Crystal record: In3Ga2As2PSb2 (C2)

In3Ga2As2PSb2 was derived from In3Ga2As3Sb2 (I-4m2; itself made from InAs by substitution) by replacing 33.3% of the As by P in an ordered pattern.

How was it computed?
Structure relaxed by r2SCAN in the program VASP. Also run on that structure: the hybrid HSE06 (VASP). Relaxed separately: PBEsol (VASP).

Computing times, on virtual CPUs of a shared Intel Xeon server
Method | k-points | One run
r2SCAN (VASP) | 3×3×3 | 4.9 min on 8 CPUs
PBEsol (VASP) | 3×3×3 | 6.3 min on 2 CPUs
HSE06 (VASP) | 2×2×2 | 9.2 min on 16 CPUs
One run is the wall time to compute the 20-atom cell from scratch, at fixed geometry with those k-points, plus any analysis of its bands, orbitals and charges, which differs between methods.

Spin-orbit coupling is left out of the properties listed below, though the crystal holds Sb. The formation energy's elemental references include orthorhombic P.

What does the calculation predict?
Property | r2SCAN | HSE06 | PBEsol
Band gap (eV) | 0.06 | 0.38 | 0.00
Formation energy (eV/atom) | −0.290 | n/a | −0.138
Volume per atom (Å³) | 28.05 | n/a | 27.76

The r2SCAN gap is so narrow that the bands may be crossed or inverted. GAM in the program VASP disagrees on the volume per atom, giving 30.31 Å³.

What is known of its stability?
At 0 K, the machine-learned potential PET-OMat-S finds no imaginary vibration in a supercell of 80 atoms.

Where are the atoms?
The crystal is monoclinic, C2 (No. 5), with a = 6.068 Å, b = 30.470 Å, c = 6.068 Å, β = 90.0°. Its sites are Ga 4c (0.244, 0.4577, 0.255), 4c (0.258, 0.0429, 0.258); As 2a (0, 0.0007, 0), 2b (0, 0.6991, 1/2), 2a (0, 0.7987, 0), 2b (0, 0.2997, 1/2); P 2b (0, 0.5000, 1/2), 2a (0, 0.2005, 0); In 4c (0.257, 0.6510, 0.242), 4c (0.246, 0.2487, 0.248), 4c (0.247, 0.8496, 0.249); Sb 2b (0, 0.9078, 1/2), 2a (0, 0.4073, 0), 2a (0, 0.5930, 0), 2b (0, 0.0931, 1/2).